Relaxed structures: Ta5Si3

In Ta5Si3, one Si atom in 12 (9-fold site) was replaced by Ni, Zn or Bi. All runs used one cell of 32 atoms, in which the atoms and the lattice relaxed.

Ta5Si3 (Fmmm), relaxed in r2SCAN+rVV10:
{"group": "Fmmm", "cell": {"a": 9.207, "b": 9.215, "c": 11.833}, "sites": [["Si", "8f", 0.25, 0.25, 0.25], ["Si", "8g", 0.1299, 0, 0.5], ["Si", "8h", 0, 0.1295, 0], ["Ta", "8e", 0.25, 0.25, 0], ["Ta", "16m", 0, 0.1646, 0.3502], ["Ta", "16n", 0.1653, 0, 0.1501]]}

Ni substituting for Si (9-fold site) in Ta5Si3 (Fmmm), 1 in 12, relaxed in r2SCAN:
{"group": "Cmm2", "cell": {"a": 9.21, "b": 11.9, "c": 9.208}, "sites": [["Ni", "2b", 0, 0.5, 0.1255], ["Si", "2a", 0, 0, 0.6217], ["Si", "2a", 0, 0, 0.8816], ["Si", "2b", 0, 0.5, 0.3705], ["Si", "4c", 0.25, 0.25, 0.0001], ["Si", "4c", 0.25, 0.25, 0.4995], ["Si", "4d", 0.1287, 0.5, 0.7513], ["Si", "4d", 0.131, 0, 0.2496], ["Ta", "4d", 0.2479, 0.5, 0.0006], ["Ta", "4d", 0.2497, 0.5, 0.5007], ["Ta", "4e", 0, 0.1493, 0.4156], ["Ta", "4e", 0, 0.1499, 0.0855], ["Ta", "4e", 0, 0.3505, 0.9178], ["Ta", "4e", 0, 0.3516, 0.5824], ["Ta", "8f", 0.1652, 0.3491, 0.249], ["Ta", "8f", 0.1653, 0.1496, 0.7497]]}

Ni substituting for Si (9-fold site) in Ta5Si3 (Fmmm), 1 in 12, relaxed in PBEsol:
{"group": "Cmm2", "cell": {"a": 9.175, "b": 11.855, "c": 9.173}, "sites": [["Ni", "2b", 0, 0.5, 0.1252], ["Si", "2a", 0, 0, 0.6212], ["Si", "2a", 0, 0, 0.8822], ["Si", "2b", 0, 0.5, 0.3712], ["Si", "4c", 0.25, 0.25, 0.4995], ["Si", "4c", 0.25, 0.25, 0.9999], ["Si", "4d", 0.1293, 0.5, 0.7512], ["Si", "4d", 0.1316, 0, 0.2496], ["Ta", "4d", 0.2475, 0.5, 0.0008], ["Ta", "4d", 0.2496, 0.5, 0.5007], ["Ta", "4e", 0, 0.1496, 0.4152], ["Ta", "4e", 0, 0.1502, 0.0859], ["Ta", "4e", 0, 0.3503, 0.9176], ["Ta", "4e", 0, 0.3513, 0.5827], ["Ta", "8f", 0.1648, 0.3488, 0.2488], ["Ta", "8f", 0.165, 0.1499, 0.7496]]}

Ni substituting for Si (9-fold site) in Ta5Si3 (Fmmm), 1 in 12, relaxed in r2SCAN+rVV10:
{"group": "Cmm2", "cell": {"a": 9.19, "b": 11.873, "c": 9.189}, "sites": [["Ni", "2b", 0, 0.5, 0.1255], ["Si", "2a", 0, 0, 0.6217], ["Si", "2a", 0, 0, 0.8816], ["Si", "2b", 0, 0.5, 0.3706], ["Si", "4c", 0.25, 0.25, 0.0001], ["Si", "4c", 0.25, 0.25, 0.4994], ["Si", "4d", 0.1288, 0.5, 0.7513], ["Si", "4d", 0.1311, 0, 0.2496], ["Ta", "4d", 0.2478, 0.5, 0.0006], ["Ta", "4d", 0.2497, 0.5, 0.5007], ["Ta", "4e", 0, 0.1493, 0.4155], ["Ta", "4e", 0, 0.1499, 0.0856], ["Ta", "4e", 0, 0.3505, 0.9178], ["Ta", "4e", 0, 0.3515, 0.5824], ["Ta", "8f", 0.1651, 0.3491, 0.2489], ["Ta", "8f", 0.1652, 0.1497, 0.7497]]}

Ni substituting for Si (9-fold site) in Ta5Si3 (Fmmm), 1 in 12, relaxed in HSE06:
{"group": "Cmm2", "cell": {"a": 9.199, "b": 11.904, "c": 9.195}, "sites": [["Ni", "2b", 0, 0.5, 0.1259], ["Si", "2a", 0, 0, 0.6215], ["Si", "2a", 0, 0, 0.8818], ["Si", "2b", 0, 0.5, 0.3696], ["Si", "4c", 0.25, 0.25, 0.0002], ["Si", "4c", 0.25, 0.25, 0.4993], ["Si", "4d", 0.1289, 0.5, 0.7515], ["Si", "4d", 0.1314, 0, 0.2496], ["Ta", "4d", 0.248, 0.5, 0.0005], ["Ta", "4d", 0.2497, 0.5, 0.5008], ["Ta", "4e", 0, 0.1493, 0.4155], ["Ta", "4e", 0, 0.1499, 0.0857], ["Ta", "4e", 0, 0.3505, 0.9179], ["Ta", "4e", 0, 0.3517, 0.5823], ["Ta", "8f", 0.1652, 0.1497, 0.7496], ["Ta", "8f", 0.1652, 0.3489, 0.249]]}

Zn substituting for Si (9-fold site) in Ta5Si3 (Fmmm), 1 in 12, relaxed in r2SCAN:
{"group": "Cmm2", "cell": {"a": 9.233, "b": 11.887, "c": 9.234}, "sites": [["Si", "2a", 0, 0, 0.6207], ["Si", "2a", 0, 0, 0.8793], ["Si", "2b", 0, 0.5, 0.3758], ["Si", "4c", 0.25, 0.25, 0.0009], ["Si", "4c", 0.25, 0.25, 0.5002], ["Si", "4d", 0.1291, 0.5, 0.7512], ["Si", "4d", 0.1306, 0, 0.2497], ["Ta", "4d", 0.2485, 0, 0.9991], ["Ta", "4d", 0.2497, 0.5, 0.5004], ["Ta", "4e", 0, 0.1492, 0.4157], ["Ta", "4e", 0, 0.1497, 0.085], ["Ta", "4e", 0, 0.3484, 0.9136], ["Ta", "4e", 0, 0.351, 0.5838], ["Ta", "8f", 0.1649, 0.1499, 0.7497], ["Ta", "8f", 0.1661, 0.3491, 0.2517], ["Zn", "2b", 0, 0.5, 0.1193]]}

Zn substituting for Si (9-fold site) in Ta5Si3 (Fmmm), 1 in 12, relaxed in PBEsol:
{"group": "Cmm2", "cell": {"a": 9.197, "b": 11.842, "c": 9.199}, "sites": [["Si", "2a", 0, 0, 0.6201], ["Si", "2a", 0, 0, 0.88], ["Si", "2b", 0, 0.5, 0.3764], ["Si", "4c", 0.25, 0.25, 0.0008], ["Si", "4c", 0.25, 0.25, 0.5002], ["Si", "4d", 0.1297, 0.5, 0.7511], ["Si", "4d", 0.1312, 0, 0.2497], ["Ta", "4d", 0.2486, 0, 0.9992], ["Ta", "4d", 0.2497, 0.5, 0.5004], ["Ta", "4e", 0, 0.1496, 0.4152], ["Ta", "4e", 0, 0.15, 0.0854], ["Ta", "4e", 0, 0.3482, 0.9134], ["Ta", "4e", 0, 0.3507, 0.5842], ["Ta", "8f", 0.1645, 0.1502, 0.7497], ["Ta", "8f", 0.1656, 0.3488, 0.2516], ["Zn", "2b", 0, 0.5, 0.119]]}

Zn substituting for Si (9-fold site) in Ta5Si3 (Fmmm), 1 in 12, relaxed in r2SCAN+rVV10:
{"group": "Cmm2", "cell": {"a": 9.213, "b": 11.86, "c": 9.214}, "sites": [["Si", "2a", 0, 0, 0.6207], ["Si", "2a", 0, 0, 0.8795], ["Si", "2b", 0, 0.5, 0.3759], ["Si", "4c", 0.25, 0.25, 0.0009], ["Si", "4c", 0.25, 0.25, 0.5002], ["Si", "4d", 0.1292, 0.5, 0.7511], ["Si", "4d", 0.1306, 0, 0.2497], ["Ta", "4d", 0.2486, 0, 0.9991], ["Ta", "4d", 0.2497, 0.5, 0.5004], ["Ta", "4e", 0, 0.1493, 0.4157], ["Ta", "4e", 0, 0.1498, 0.0851], ["Ta", "4e", 0, 0.3484, 0.9136], ["Ta", "4e", 0, 0.3509, 0.5839], ["Ta", "8f", 0.1648, 0.15, 0.7497], ["Ta", "8f", 0.1659, 0.3491, 0.2516], ["Zn", "2b", 0, 0.5, 0.1193]]}

Zn substituting for Si (9-fold site) in Ta5Si3 (Fmmm), 1 in 12, relaxed in HSE06:
{"group": "Cmm2", "cell": {"a": 9.223, "b": 11.891, "c": 9.224}, "sites": [["Si", "2a", 0, 0, 0.6205], ["Si", "2a", 0, 0, 0.8794], ["Si", "2b", 0, 0.5, 0.3761], ["Si", "4c", 0.25, 0.25, 0.001], ["Si", "4c", 0.25, 0.25, 0.5003], ["Si", "4d", 0.1293, 0.5, 0.7513], ["Si", "4d", 0.1308, 0, 0.2497], ["Ta", "4d", 0.2481, 0, 0.9989], ["Ta", "4d", 0.2497, 0.5, 0.5005], ["Ta", "4e", 0, 0.1493, 0.4158], ["Ta", "4e", 0, 0.1497, 0.085], ["Ta", "4e", 0, 0.3481, 0.9133], ["Ta", "4e", 0, 0.3509, 0.5838], ["Ta", "8f", 0.1647, 0.15, 0.7497], ["Ta", "8f", 0.166, 0.349, 0.2518], ["Zn", "2b", 0, 0.5, 0.1189]]}

Bi substituting for Si (9-fold site) in Ta5Si3 (Fmmm), 1 in 12, relaxed in r2SCAN:
{"group": "Cmm2", "cell": {"a": 9.294, "b": 11.947, "c": 9.346}, "sites": [["Bi", "2b", 0, 0.5, 0.1091], ["Si", "2a", 0, 0, 0.6186], ["Si", "2a", 0, 0, 0.8743], ["Si", "2b", 0, 0.5, 0.3908], ["Si", "4c", 0.25, 0.25, 0.0016], ["Si", "4c", 0.25, 0.25, 0.5048], ["Si", "4d", 0.1305, 0.5, 0.75], ["Si", "4d", 0.1306, 0, 0.25], ["Ta", "4d", 0.2393, 0, 0.9943], ["Ta", "4d", 0.2489, 0, 0.5006], ["Ta", "4e", 0, 0.1477, 0.0841], ["Ta", "4e", 0, 0.1496, 0.4147], ["Ta", "4e", 0, 0.337, 0.8955], ["Ta", "4e", 0, 0.3494, 0.5863], ["Ta", "8f", 0.1645, 0.1502, 0.7494], ["Ta", "8f", 0.1697, 0.3456, 0.2614]]}

Bi substituting for Si (9-fold site) in Ta5Si3 (Fmmm), 1 in 12, relaxed in PBEsol:
{"group": "Cmm2", "cell": {"a": 9.261, "b": 11.903, "c": 9.305}, "sites": [["Bi", "2b", 0, 0.5, 0.1083], ["Si", "2a", 0, 0, 0.618], ["Si", "2a", 0, 0, 0.8747], ["Si", "2b", 0, 0.5, 0.391], ["Si", "4c", 0.25, 0.25, 0.0019], ["Si", "4c", 0.25, 0.25, 0.5048], ["Si", "4d", 0.1309, 0.5, 0.7503], ["Si", "4d", 0.1313, 0, 0.2501], ["Ta", "4d", 0.2391, 0, 0.9944], ["Ta", "4d", 0.249, 0, 0.5006], ["Ta", "4e", 0, 0.1481, 0.0846], ["Ta", "4e", 0, 0.15, 0.4143], ["Ta", "4e", 0, 0.3362, 0.8954], ["Ta", "4e", 0, 0.349, 0.5864], ["Ta", "8f", 0.1642, 0.1506, 0.7494], ["Ta", "8f", 0.1691, 0.3453, 0.2611]]}

Bi substituting for Si (9-fold site) in Ta5Si3 (Fmmm), 1 in 12, relaxed in r2SCAN+rVV10:
{"group": "Cmm2", "cell": {"a": 9.275, "b": 11.917, "c": 9.326}, "sites": [["Bi", "2b", 0, 0.5, 0.1091], ["Si", "2a", 0, 0, 0.6187], ["Si", "2a", 0, 0, 0.8745], ["Si", "2b", 0, 0.5, 0.3908], ["Si", "4c", 0.25, 0.25, 0.0017], ["Si", "4c", 0.25, 0.25, 0.5048], ["Si", "4d", 0.1305, 0.5, 0.75], ["Si", "4d", 0.1307, 0, 0.25], ["Ta", "4d", 0.2394, 0, 0.9944], ["Ta", "4d", 0.2489, 0, 0.5006], ["Ta", "4e", 0, 0.1479, 0.0843], ["Ta", "4e", 0, 0.1496, 0.4146], ["Ta", "4e", 0, 0.3372, 0.8957], ["Ta", "4e", 0, 0.3493, 0.5864], ["Ta", "8f", 0.1645, 0.1503, 0.7494], ["Ta", "8f", 0.1695, 0.3456, 0.2611]]}

Bi substituting for Si (9-fold site) in Ta5Si3 (Fmmm), 1 in 12, relaxed in HSE06:
{"group": "Cmm2", "cell": {"a": 9.281, "b": 11.946, "c": 9.332}, "sites": [["Bi", "2b", 0, 0.5, 0.1097], ["Si", "2a", 0, 0, 0.6185], ["Si", "2a", 0, 0, 0.8747], ["Si", "2b", 0, 0.5, 0.3911], ["Si", "4c", 0.25, 0.25, 0.0015], ["Si", "4c", 0.25, 0.25, 0.5047], ["Si", "4d", 0.1308, 0, 0.25], ["Si", "4d", 0.1309, 0.5, 0.7499], ["Ta", "4d", 0.2396, 0, 0.9944], ["Ta", "4d", 0.2489, 0, 0.5005], ["Ta", "4e", 0, 0.1477, 0.0843], ["Ta", "4e", 0, 0.1496, 0.4145], ["Ta", "4e", 0, 0.3376, 0.896], ["Ta", "4e", 0, 0.3493, 0.5866], ["Ta", "8f", 0.1644, 0.1503, 0.7494], ["Ta", "8f", 0.1696, 0.3455, 0.2609]]}
